Relaxed structures: Zn2SnSiAs4

Hydrostatic pressure was applied to Zn2SnSiAs4. The atoms and the lattice relaxed at each pressure.

Zn2SnSiAs4 (I-42m), relaxed in r2SCAN+SOC (our DFT code):
{"group": "I-42m", "cell": {"a": 5.701, "c": 11.432}, "sites": [["As", "8i", 0.2298, 0.2298, 0.6303], ["Si", "2b", 0, 0, 0.5], ["Sn", "2a", 0, 0, 0], ["Zn", "4d", 0, 0.5, 0.25]]}

Zn2SnSiAs4 (I-42m), relaxed in HISS (our DFT code):
{"group": "I-42m", "cell": {"a": 5.672, "c": 11.434}, "sites": [["As", "8i", 0.2305, 0.2305, 0.6286], ["Si", "2b", 0, 0, 0.5], ["Sn", "2a", 0, 0, 0], ["Zn", "4d", 0, 0.5, 0.25]]}

Zn2SnSiAs4 (I-42m), relaxed in LDA (CP2K):
{"group": "I-42m", "cell": {"a": 5.641, "c": 11.299}, "sites": [["As", "8i", 0.2312, 0.2312, 0.6314], ["Si", "2b", 0, 0, 0.5], ["Sn", "2a", 0, 0, 0], ["Zn", "4d", 0, 0.5, 0.25]]}

Zn2SnSiAs4 (I-42m), at 0.5 GPa, relaxed in HSE06 (our DFT code):
{"group": "I-42m", "cell": {"a": 5.696, "c": 11.47}, "sites": [["As", "8i", 0.23, 0.23, 0.6291], ["Si", "2b", 0, 0, 0.5], ["Sn", "2a", 0, 0, 0], ["Zn", "4d", 0, 0.5, 0.25]]}

Zn2SnSiAs4 (I-42m), at 0.5 GPa, relaxed in PBEsol (our DFT code):
{"group": "I-42m", "cell": {"a": 5.677, "c": 11.341}, "sites": [["As", "8i", 0.2296, 0.2296, 0.6316], ["Si", "2b", 0, 0, 0.5], ["Sn", "2a", 0, 0, 0], ["Zn", "4d", 0, 0.5, 0.25]]}

Zn2SnSiAs4 (I-42m), at 0.5 GPa, relaxed in r2SCAN (our DFT code):
{"group": "I-42m", "cell": {"a": 5.689, "c": 11.404}, "sites": [["As", "8i", 0.2297, 0.2297, 0.6304], ["Si", "2b", 0, 0, 0.5], ["Sn", "2a", 0, 0, 0], ["Zn", "4d", 0, 0.5, 0.25]]}

Zn2SnSiAs4 (I-42m), at 0.5 GPa, relaxed in r2SCAN+SOC (our DFT code):
{"group": "I-42m", "cell": {"a": 5.688, "c": 11.406}, "sites": [["As", "8i", 0.2297, 0.2297, 0.6304], ["Si", "2b", 0, 0, 0.5], ["Sn", "2a", 0, 0, 0], ["Zn", "4d", 0, 0.5, 0.25]]}

Zn2SnSiAs4 (I-42m), at 0.5 GPa, relaxed in HISS (our DFT code):
{"group": "I-42m", "cell": {"a": 5.66, "c": 11.408}, "sites": [["As", "8i", 0.2305, 0.2305, 0.6287], ["Si", "2b", 0, 0, 0.5], ["Sn", "2a", 0, 0, 0], ["Zn", "4d", 0, 0.5, 0.25]]}

Zn2SnSiAs4 (I-42m), at 0.5 GPa, relaxed in LDA (CP2K):
{"group": "I-42m", "cell": {"a": 5.628, "c": 11.276}, "sites": [["As", "8i", 0.2311, 0.2311, 0.6314], ["Si", "2b", 0, 0, 0.5], ["Sn", "2a", 0, 0, 0], ["Zn", "4d", 0, 0.5, 0.25]]}

Zn2SnSiAs4 (I-42m), at 1 GPa, relaxed in HSE06 (our DFT code):
{"group": "I-42m", "cell": {"a": 5.683, "c": 11.445}, "sites": [["As", "8i", 0.23, 0.23, 0.6291], ["Si", "2b", 0, 0, 0.5], ["Sn", "2a", 0, 0, 0], ["Zn", "4d", 0, 0.5, 0.25]]}

Zn2SnSiAs4 (I-42m), at 1 GPa, relaxed in PBEsol (our DFT code):
{"group": "I-42m", "cell": {"a": 5.664, "c": 11.314}, "sites": [["As", "8i", 0.2296, 0.2296, 0.6316], ["Si", "2b", 0, 0, 0.5], ["Sn", "2a", 0, 0, 0], ["Zn", "4d", 0, 0.5, 0.25]]}

Zn2SnSiAs4 (I-42m), at 1 GPa, relaxed in r2SCAN (our DFT code):
{"group": "I-42m", "cell": {"a": 5.676, "c": 11.379}, "sites": [["As", "8i", 0.2297, 0.2297, 0.6304], ["Si", "2b", 0, 0, 0.5], ["Sn", "2a", 0, 0, 0], ["Zn", "4d", 0, 0.5, 0.25]]}

Zn2SnSiAs4 (I-42m), at 1 GPa, relaxed in r2SCAN+SOC (our DFT code):
{"group": "I-42m", "cell": {"a": 5.675, "c": 11.38}, "sites": [["As", "8i", 0.2297, 0.2297, 0.6304], ["Si", "2b", 0, 0, 0.5], ["Sn", "2a", 0, 0, 0], ["Zn", "4d", 0, 0.5, 0.25]]}

Zn2SnSiAs4 (I-42m), at 1 GPa, relaxed in HISS (our DFT code):
{"group": "I-42m", "cell": {"a": 5.648, "c": 11.384}, "sites": [["As", "8i", 0.2305, 0.2305, 0.6288], ["Si", "2b", 0, 0, 0.5], ["Sn", "2a", 0, 0, 0], ["Zn", "4d", 0, 0.5, 0.25]]}

Zn2SnSiAs4 (I-42m), at 1 GPa, relaxed in LDA (CP2K):
{"group": "I-42m", "cell": {"a": 5.615, "c": 11.25}, "sites": [["As", "8i", 0.2311, 0.2311, 0.6315], ["Si", "2b", 0, 0, 0.5], ["Sn", "2a", 0, 0, 0], ["Zn", "4d", 0, 0.5, 0.25]]}

Zn2SnSiAs4 (I-42m), at 1.5 GPa, relaxed in HSE06 (our DFT code):
{"group": "I-42m", "cell": {"a": 5.67, "c": 11.42}, "sites": [["As", "8i", 0.23, 0.23, 0.6292], ["Si", "2b", 0, 0, 0.5], ["Sn", "2a", 0, 0, 0], ["Zn", "4d", 0, 0.5, 0.25]]}

Zn2SnSiAs4 (I-42m), at 1.5 GPa, relaxed in PBEsol (our DFT code):
{"group": "I-42m", "cell": {"a": 5.651, "c": 11.289}, "sites": [["As", "8i", 0.2296, 0.2296, 0.6317], ["Si", "2b", 0, 0, 0.5], ["Sn", "2a", 0, 0, 0], ["Zn", "4d", 0, 0.5, 0.25]]}

Zn2SnSiAs4 (I-42m), at 1.5 GPa, relaxed in r2SCAN (our DFT code):
{"group": "I-42m", "cell": {"a": 5.663, "c": 11.354}, "sites": [["As", "8i", 0.2297, 0.2297, 0.6305], ["Si", "2b", 0, 0, 0.5], ["Sn", "2a", 0, 0, 0], ["Zn", "4d", 0, 0.5, 0.25]]}

Zn2SnSiAs4 (I-42m), at 1.5 GPa, relaxed in r2SCAN+SOC (our DFT code):
{"group": "I-42m", "cell": {"a": 5.662, "c": 11.355}, "sites": [["As", "8i", 0.2297, 0.2297, 0.6305], ["Si", "2b", 0, 0, 0.5], ["Sn", "2a", 0, 0, 0], ["Zn", "4d", 0, 0.5, 0.25]]}

Zn2SnSiAs4 (I-42m), at 1.5 GPa, relaxed in HISS (our DFT code):
{"group": "I-42m", "cell": {"a": 5.636, "c": 11.361}, "sites": [["As", "8i", 0.2305, 0.2305, 0.6289], ["Si", "2b", 0, 0, 0.5], ["Sn", "2a", 0, 0, 0], ["Zn", "4d", 0, 0.5, 0.25]]}

Zn2SnSiAs4 (I-42m), at 1.5 GPa, relaxed in LDA (CP2K):
{"group": "I-42m", "cell": {"a": 5.603, "c": 11.227}, "sites": [["As", "8i", 0.2311, 0.2311, 0.6315], ["Si", "2b", 0, 0, 0.5], ["Sn", "2a", 0, 0, 0], ["Zn", "4d", 0, 0.5, 0.25]]}
